Relaxed structures: TiN

Hydrostatic pressure was applied to TiN. The atoms and the lattice relaxed at each pressure.

TiN (Fm-3m), at 1.5 GPa, relaxed in PBEsol (our DFT code):
{"group": "Fm-3m", "cell": {"a": 4.197}, "sites": [["N", "4b", 0, 0, 0.5], ["Ti", "4a", 0, 0, 0]]}

TiN (Fm-3m), at 1.5 GPa, relaxed in RPBE (VASP):
{"group": "Fm-3m", "cell": {"a": 4.272}, "sites": [["N", "4b", 0, 0, 0.5], ["Ti", "4a", 0, 0, 0]]}

TiN (Fm-3m), at 1.5 GPa, relaxed in r2SCAN (our DFT code):
{"group": "Fm-3m", "cell": {"a": 4.225}, "sites": [["N", "4b", 0, 0, 0.5], ["Ti", "4a", 0, 0, 0]]}

TiN (Fm-3m), at 3 GPa, relaxed in RPBE (VASP):
{"group": "Fm-3m", "cell": {"a": 4.264}, "sites": [["N", "4b", 0, 0, 0.5], ["Ti", "4a", 0, 0, 0]]}

TiN (Fm-3m), at 3 GPa, relaxed in r2SCAN (our DFT code):
{"group": "Fm-3m", "cell": {"a": 4.218}, "sites": [["N", "4b", 0, 0, 0.5], ["Ti", "4a", 0, 0, 0]]}

TiN (Fm-3m), at 4.5 GPa, relaxed in PBEsol (our DFT code):
{"group": "Fm-3m", "cell": {"a": 4.184}, "sites": [["N", "4b", 0, 0, 0.5], ["Ti", "4a", 0, 0, 0]]}

TiN (Fm-3m), at 4.5 GPa, relaxed in RPBE (VASP):
{"group": "Fm-3m", "cell": {"a": 4.256}, "sites": [["N", "4b", 0, 0, 0.5], ["Ti", "4a", 0, 0, 0]]}

TiN (Fm-3m), at 4.5 GPa, relaxed in r2SCAN (our DFT code):
{"group": "Fm-3m", "cell": {"a": 4.212}, "sites": [["N", "4b", 0, 0, 0.5], ["Ti", "4a", 0, 0, 0]]}
